Relaxed structures: Ba8Sr6Ir

In Ba8Sr6Ir, one Ba atom in 16 (12-fold site) was replaced by K, Rb or La. All runs used one cell of 30 atoms, in which the atoms and the lattice relaxed.

Ba8Sr6Ir (R-3), relaxed in PBEsol:
{"group": "R-3", "cell": {"a": 11.429, "c": 21.203}, "sites": [["Ba", "6c", 0, 0, 0.2534], ["Ba", "18f", 0.0471, 0.8134, 0.9197], ["Ir", "3a", 0, 0, 0], ["Sr", "18f", 0.0512, 0.8162, 0.4175]]}

Ba8Sr6Ir (R-3), relaxed in r2SCAN+rVV10:
{"group": "R-3", "cell": {"a": 11.686, "c": 21.651}, "sites": [["Ba", "6c", 0, 0, 0.2536], ["Ba", "18f", 0.0476, 0.8151, 0.9206], ["Ir", "3a", 0, 0, 0], ["Sr", "18f", 0.0534, 0.8186, 0.4183]]}

Ba8Sr6Ir (R-3), relaxed in HSE06:
{"group": "R-3", "cell": {"a": 11.826, "c": 21.953}, "sites": [["Ba", "6c", 0, 0, 0.2549], ["Ba", "18f", 0.0458, 0.8159, 0.9211], ["Ir", "3a", 0, 0, 0], ["Sr", "18f", 0.0534, 0.8185, 0.4185]]}

K substituting for Ba (12-fold site) in Ba8Sr6Ir (R-3), 1 in 16, relaxed in r2SCAN:
{"group": "R3", "cell": {"a": 11.803, "c": 43.758}, "sites": [["Ba", "3a", 0, 0, 0.3728], ["Ba", "3a", 0, 0, 0.6274], ["Ba", "3a", 0, 0, 0.8726], ["Ba", "9b", 0.0468, 0.2311, 0.0393], ["Ba", "9b", 0.0499, 0.2314, 0.5399], ["Ba", "9b", 0.149, 0.7136, 0.6273], ["Ba", "9b", 0.1493, 0.7135, 0.1273], ["Ir", "3a", 0, 0, 0.0003], ["Ir", "3a", 0, 0, 0.5], ["K", "3a", 0, 0, 0.1266], ["Sr", "9b", 0.052, 0.2327, 0.7907], ["Sr", "9b", 0.0546, 0.2346, 0.2903], ["Sr", "9b", 0.1532, 0.7217, 0.876], ["Sr", "9b", 0.1545, 0.7231, 0.3759]]}

K substituting for Ba (12-fold site) in Ba8Sr6Ir (R-3), 1 in 16, relaxed in PBEsol:
{"group": "R3", "cell": {"a": 11.443, "c": 42.477}, "sites": [["Ba", "3a", 0, 0, 0.3734], ["Ba", "3a", 0, 0, 0.6269], ["Ba", "3a", 0, 0, 0.8731], ["Ba", "9b", 0.0467, 0.2338, 0.0398], ["Ba", "9b", 0.049, 0.2337, 0.5405], ["Ba", "9b", 0.1465, 0.7135, 0.6266], ["Ba", "9b", 0.1466, 0.7131, 0.1268], ["Ir", "3a", 0, 0, 0.0001], ["Ir", "3a", 0, 0, 0.5001], ["K", "3a", 0, 0, 0.126], ["Sr", "9b", 0.0485, 0.2324, 0.7912], ["Sr", "9b", 0.0518, 0.2348, 0.2909], ["Sr", "9b", 0.1497, 0.7185, 0.8756], ["Sr", "9b", 0.1506, 0.7192, 0.3755]]}

K substituting for Ba (12-fold site) in Ba8Sr6Ir (R-3), 1 in 16, relaxed in HSE06:
{"group": "R3", "cell": {"a": 11.839, "c": 43.942}, "sites": [["Ba", "3a", 0, 0, 0.3726], ["Ba", "3a", 0, 0, 0.6276], ["Ba", "3a", 0, 0, 0.8724], ["Ba", "9b", 0.0456, 0.2299, 0.0392], ["Ba", "9b", 0.0485, 0.23, 0.5398], ["Ba", "9b", 0.1491, 0.7124, 0.6274], ["Ba", "9b", 0.1493, 0.7121, 0.1274], ["Ir", "3a", 0, 0, 0.0003], ["Ir", "3a", 0, 0, 0.5], ["K", "3a", 0, 0, 0.1268], ["Sr", "9b", 0.0508, 0.2325, 0.7908], ["Sr", "9b", 0.0537, 0.2346, 0.2904], ["Sr", "9b", 0.152, 0.7207, 0.876], ["Sr", "9b", 0.1533, 0.7223, 0.3758]]}

Rb substituting for Ba (12-fold site) in Ba8Sr6Ir (R-3), 1 in 16, relaxed in r2SCAN:
{"group": "R3", "cell": {"a": 11.822, "c": 43.843}, "sites": [["Ba", "3a", 0, 0, 0.1274], ["Ba", "3a", 0, 0, 0.3724], ["Ba", "3a", 0, 0, 0.6271], ["Ba", "9b", 0.0459, 0.8161, 0.5392], ["Ba", "9b", 0.0471, 0.8162, 0.0395], ["Ba", "9b", 0.148, 0.4344, 0.628], ["Ba", "9b", 0.1516, 0.4357, 0.1267], ["Ir", "3a", 0, 0, 0.4999], ["Ir", "3a", 0, 0, 0.9997], ["Rb", "3a", 0, 0, 0.8746], ["Sr", "9b", 0.0554, 0.8201, 0.2906], ["Sr", "9b", 0.0556, 0.8195, 0.7903], ["Sr", "9b", 0.1526, 0.4359, 0.8759], ["Sr", "9b", 0.1541, 0.432, 0.3762]]}

Rb substituting for Ba (12-fold site) in Ba8Sr6Ir (R-3), 1 in 16, relaxed in PBEsol:
{"group": "R3", "cell": {"a": 11.461, "c": 42.55}, "sites": [["Ba", "3a", 0, 0, 0.1269], ["Ba", "3a", 0, 0, 0.373], ["Ba", "3a", 0, 0, 0.6265], ["Ba", "9b", 0.0457, 0.8136, 0.5398], ["Ba", "9b", 0.047, 0.8136, 0.0401], ["Ba", "9b", 0.1454, 0.432, 0.6274], ["Ba", "9b", 0.1484, 0.4333, 0.1262], ["Ir", "3a", 0, 0, 0.4998], ["Ir", "3a", 0, 0, 0.9999], ["Rb", "3a", 0, 0, 0.8748], ["Sr", "9b", 0.0519, 0.8167, 0.2911], ["Sr", "9b", 0.0523, 0.8158, 0.7907], ["Sr", "9b", 0.1496, 0.4357, 0.8755], ["Sr", "9b", 0.1508, 0.4318, 0.3756]]}

Rb substituting for Ba (12-fold site) in Ba8Sr6Ir (R-3), 1 in 16, relaxed in HSE06:
{"group": "R3", "cell": {"a": 11.858, "c": 44.036}, "sites": [["Ba", "3a", 0, 0, 0.3727], ["Ba", "3a", 0, 0, 0.6277], ["Ba", "3a", 0, 0, 0.8724], ["Ba", "9b", 0.0457, 0.2307, 0.0387], ["Ba", "9b", 0.0477, 0.2297, 0.5398], ["Ba", "9b", 0.1495, 0.711, 0.1275], ["Ba", "9b", 0.1495, 0.7126, 0.6272], ["Ir", "3a", 0, 0, 0.0002], ["Ir", "3a", 0, 0, 0.5001], ["Rb", "3a", 0, 0, 0.1262], ["Sr", "9b", 0.0493, 0.2308, 0.7907], ["Sr", "9b", 0.0543, 0.2347, 0.2906], ["Sr", "9b", 0.1514, 0.7212, 0.8765], ["Sr", "9b", 0.1526, 0.7215, 0.3759]]}

La substituting for Ba (12-fold site) in Ba8Sr6Ir (R-3), 1 in 16, relaxed in r2SCAN:
{"group": "R3", "cell": {"a": 11.715, "c": 43.371}, "sites": [["Ba", "3a", 0, 0, 0.3725], ["Ba", "3a", 0, 0, 0.6263], ["Ba", "3a", 0, 0, 0.8731], ["Ba", "9b", 0.0476, 0.2275, 0.042], ["Ba", "9b", 0.0486, 0.2328, 0.539], ["Ba", "9b", 0.1477, 0.7134, 0.6276], ["Ba", "9b", 0.1489, 0.7185, 0.1266], ["Ir", "3a", 0, 0, 0.0002], ["Ir", "3a", 0, 0, 0.4997], ["La", "3a", 0, 0, 0.1299], ["Sr", "9b", 0.0515, 0.2348, 0.2904], ["Sr", "9b", 0.0625, 0.2432, 0.7908], ["Sr", "9b", 0.1551, 0.7185, 0.8741], ["Sr", "9b", 0.156, 0.7244, 0.3756]]}

La substituting for Ba (12-fold site) in Ba8Sr6Ir (R-3), 1 in 16, relaxed in PBEsol:
{"group": "R3", "cell": {"a": 11.357, "c": 42.076}, "sites": [["Ba", "3a", 0, 0, 0.3733], ["Ba", "3a", 0, 0, 0.626], ["Ba", "3a", 0, 0, 0.8734], ["Ba", "9b", 0.0474, 0.2302, 0.0425], ["Ba", "9b", 0.049, 0.2351, 0.5399], ["Ba", "9b", 0.1452, 0.7133, 0.6268], ["Ba", "9b", 0.1455, 0.7175, 0.1261], ["Ir", "3a", 0, 0, 0.0001], ["Ir", "3a", 0, 0, 0.4997], ["La", "3a", 0, 0, 0.1288], ["Sr", "9b", 0.0487, 0.235, 0.2911], ["Sr", "9b", 0.0586, 0.2436, 0.7913], ["Sr", "9b", 0.1521, 0.7206, 0.3751], ["Sr", "9b", 0.1522, 0.7156, 0.8735]]}

La substituting for Ba (12-fold site) in Ba8Sr6Ir (R-3), 1 in 16, relaxed in r2SCAN+rVV10:
{"group": "R3", "cell": {"a": 11.612, "c": 42.962}, "sites": [["Ba", "3a", 0, 0, 0.1265], ["Ba", "3a", 0, 0, 0.3743], ["Ba", "3a", 0, 0, 0.6271], ["Ba", "9b", 0.0475, 0.8137, 0.0393], ["Ba", "9b", 0.0522, 0.8148, 0.5403], ["Ba", "9b", 0.1483, 0.4325, 0.1276], ["Ba", "9b", 0.1529, 0.438, 0.6245], ["Ir", "3a", 0, 0, 0.5003], ["Ir", "3a", 0, 0, 0.9999], ["La", "3a", 0, 0, 0.8704], ["Sr", "9b", 0.0508, 0.8204, 0.7926], ["Sr", "9b", 0.0569, 0.8218, 0.2913], ["Sr", "9b", 0.1489, 0.432, 0.376], ["Sr", "9b", 0.1521, 0.4239, 0.8757]]}

La substituting for Ba (12-fold site) in Ba8Sr6Ir (R-3), 1 in 16, relaxed in HSE06:
{"group": "R3", "cell": {"a": 11.75, "c": 43.544}, "sites": [["Ba", "3a", 0, 0, 0.1273], ["Ba", "3a", 0, 0, 0.3731], ["Ba", "3a", 0, 0, 0.6277], ["Ba", "9b", 0.0455, 0.8145, 0.0391], ["Ba", "9b", 0.0507, 0.8154, 0.5399], ["Ba", "9b", 0.1491, 0.4355, 0.1276], ["Ba", "9b", 0.1528, 0.44, 0.6249], ["Ir", "3a", 0, 0, 0.5002], ["Ir", "3a", 0, 0, 0.9997], ["La", "3a", 0, 0, 0.8705], ["Sr", "9b", 0.0513, 0.8214, 0.7928], ["Sr", "9b", 0.056, 0.8209, 0.2909], ["Sr", "9b", 0.1495, 0.4317, 0.3762], ["Sr", "9b", 0.1509, 0.4227, 0.8757]]}
